Relaxed structures: VO2

In VO2, a fraction x of the V atoms was replaced by Nb. Every composition used one cell of 12 atoms with 4 of these sites, and the atoms and the lattice relaxed.

NbV3O8 (Pm), spin-polarized, relaxed in PBEsol:
{"group": "Pm", "cell": {"a": 4.852, "b": 2.929, "c": 9.446, "beta": 90.04}, "sites": [["Nb", "1a", 0.929, 0, 0.1371], ["O", "1a", 0.2, 0, 0.9679], ["O", "1a", 0.2908, 0, 0.4739], ["O", "1a", 0.6371, 0, 0.2726], ["O", "1a", 0.8641, 0, 0.7662], ["O", "1b", 0.1454, 0.5, 0.2307], ["O", "1b", 0.3644, 0.5, 0.7289], ["O", "1b", 0.7057, 0.5, 0.5267], ["O", "1b", 0.7782, 0.5, 0.0241], ["V", "1a", 0.5738, 0, 0.6404], ["V", "1b", 0.0761, 0.5, 0.851], ["V", "1b", 0.4352, 0.5, 0.3806]]}

Nb3VO8 (Pm), spin-polarized, relaxed in PBEsol (doubtful):
{"group": "Pm", "cell": {"a": 4.922, "b": 3.007, "c": 9.76, "beta": 90.54}, "sites": [["Nb", "1a", 0.5528, 0, 0.6163], ["Nb", "1a", 0.933, 0, 0.151], ["Nb", "1b", 0.0628, 0.5, 0.8625], ["O", "1a", 0.2135, 0, 0.9752], ["O", "1a", 0.2699, 0, 0.4713], ["O", "1a", 0.643, 0, 0.2746], ["O", "1a", 0.8443, 0, 0.7716], ["O", "1b", 0.1556, 0.5, 0.2307], ["O", "1b", 0.3512, 0.5, 0.7262], ["O", "1b", 0.7368, 0.5, 0.52], ["O", "1b", 0.7938, 0.5, 0.0269], ["V", "1b", 0.4432, 0.5, 0.3738]]}

NbO2 (Pnma), unstable to distortion according to a learned potential, relaxed in r2SCAN:
{"group": "Pnma", "cell": {"a": 9.989, "b": 2.917, "c": 5.197}, "sites": [["Nb", "4c", 0.1353, 0.25, 0.0829], ["O", "4c", 0.0047, 0.75, 0.2112], ["O", "4c", 0.2404, 0.75, 0.8725]]}

NbO2 (Pnma), unstable to distortion according to a learned potential, relaxed in PBEsol:
{"group": "Pnma", "cell": {"a": 10.15, "b": 2.906, "c": 5.113}, "sites": [["Nb", "4c", 0.1347, 0.25, 0.0257], ["O", "4c", 0.0232, 0.75, 0.2143], ["O", "4c", 0.2291, 0.75, 0.8034]]}
